Crystal record: PbCd3Te4 (Cm)

This crystal was derived from PbCd3Se4 (Cm; itself made from CdSe by substitution) by replacing Se by Te.

Method
We optimised the atoms and lattice with plane-wave HSE06 in our DFT code, keeping the symmetry. For comparison we relaxed it with r2SCAN (our DFT code) and the machine-learned potential PET-OMAD-S.

Computing times, on virtual CPUs of a shared Intel Xeon server
Method | k-points | One run
HSE06 (our DFT code) | 3×2×3 | 4.4 min on 1 CPU
r2SCAN (our DFT code) | 6×4×6 | 5.3 min on 2 CPUs
r2SCAN+rVV10 (our DFT code) | 6×4×6 | 2.9 min on 1 CPU
r2SCANh (our DFT code) | 4×3×4 | 2.8 min on 4 CPUs
PET-OMAD-S | n/a | under 1 s on 1 CPU
One run is the wall time to compute the 8-atom cell from scratch, at fixed geometry with those k-points, plus any analysis of its bands, orbitals and charges, which differs between methods. Semilocal runs correct the energies, forces and stresses of HSE06 (our DFT code) and r2SCANh (our DFT code) for a coarse k-mesh, and a single run's time leaves them out.

A machine-learned potential finds that this structure, once disturbed, distorts and gains at least 7 meV per atom. Spin-orbit coupling is left out of the properties listed below, though the crystal holds Pb and Te. The HSE06 k-mesh is coarse, which can put its gap about 0.1 eV off.

Structure
The crystal is monoclinic (Cm). Its primitive cell in extended XYZ format, in Å:
8
Lattice="0 4.6827 0 -3.1105 0 7.1021 8.4107 -2.3413 0.727" pbc="T T T"
Te 6.743 2.341 2.909
Te 2.322 2.341 2.659
Te 4.524 0 6.319
Te 0.118 0 6.133
Cd 5.967 2.341 5.591
Cd 2.297 0 4.319
Cd -0.297 2.341 1.455
Pb 4.532 2.341 0.534

Properties
Band gap (eV): HSE06 gives 1.36, r2SCAN gives 1.15
Formation energy (eV/atom): HSE06 gives −0.482, r2SCAN gives −0.471, PET-OMAD-S gives −0.293
Volume per atom (Å³): HSE06 gives 36.29, r2SCAN gives 35.94, PET-OMAD-S gives 34.34
Bulk modulus (GPa): PET-OMAD-S gives 26
Harmonic-mean electron mass (m_e): r2SCAN gives 0.250
Harmonic-mean hole mass (m_e): r2SCAN gives 0.58

In HSE06 the gap is indirect. WC in the program GPAW disagrees on the band gap, giving 0.64 eV.

Stability
At 0 K, HSE06 finds no imaginary vibration at the zone centre, though PBEsol in our DFT code finds a vibration that is very soft or unstable.